Relaxed structures: BiNiO3

Biaxial strain was applied to BiNiO3 in the (0001) plane. Positive strain is tensile. Indices refer to the conventional cell of the ordered crystal (R3c). The atoms and the rest of the lattice relaxed, so that the only stress is the imposed one.

BiNiO3 (R3c), unstable to distortion according to a learned potential, relaxed in PBEsol (VASP):
{"group": "R3c", "cell": {"a": 5.425, "c": 13.063}, "sites": [["Bi", "6a", 0, 0, 0.2235], ["Ni", "6a", 0, 0, 0.4924], ["O", "18b", 0.0158, 0.4428, 0.2519]]}

BiNiO3 (R3c), -1% biaxial strain in the (0001) plane, relaxed in PBEsol (VASP):
{"group": "R3c", "cell": {"a": 5.371, "c": 13.213}, "sites": [["Bi", "6a", 0, 0, 0.2228], ["Ni", "6a", 0, 0, 0.4927], ["O", "18b", 0.0153, 0.4455, 0.2521]]}

BiNiO3 (R3c), -0.5% biaxial strain in the (0001) plane, relaxed in PBEsol (VASP):
{"group": "R3c", "cell": {"a": 5.398, "c": 13.137}, "sites": [["Bi", "6a", 0, 0, 0.2228], ["Ni", "6a", 0, 0, 0.4924], ["O", "18b", 0.016, 0.4454, 0.2521]]}

BiNiO3 (R3c), +0.5% biaxial strain in the (0001) plane, relaxed in PBEsol (VASP):
{"group": "R3c", "cell": {"a": 5.452, "c": 12.988}, "sites": [["Bi", "6a", 0, 0, 0.2239], ["Ni", "6a", 0, 0, 0.4921], ["O", "18b", 0.0161, 0.4414, 0.2519]]}

BiNiO3 (R3c), +1% biaxial strain in the (0001) plane, relaxed in PBEsol (VASP):
{"group": "R3c", "cell": {"a": 5.479, "c": 12.917}, "sites": [["Bi", "6a", 0, 0, 0.2243], ["Ni", "6a", 0, 0, 0.492], ["O", "18b", 0.0166, 0.4403, 0.2518]]}

BiNiO3 (R3c), +1% biaxial strain in the (0001) plane, other dimensions held, relaxed in PBEsol (VASP):
{"group": "R3c", "cell": {"a": 5.479, "c": 13.074}, "sites": [["Bi", "6a", 0, 0, 0.2223], ["Ni", "6a", 0, 0, 0.4923], ["O", "18b", 0.0167, 0.4416, 0.2524]]}
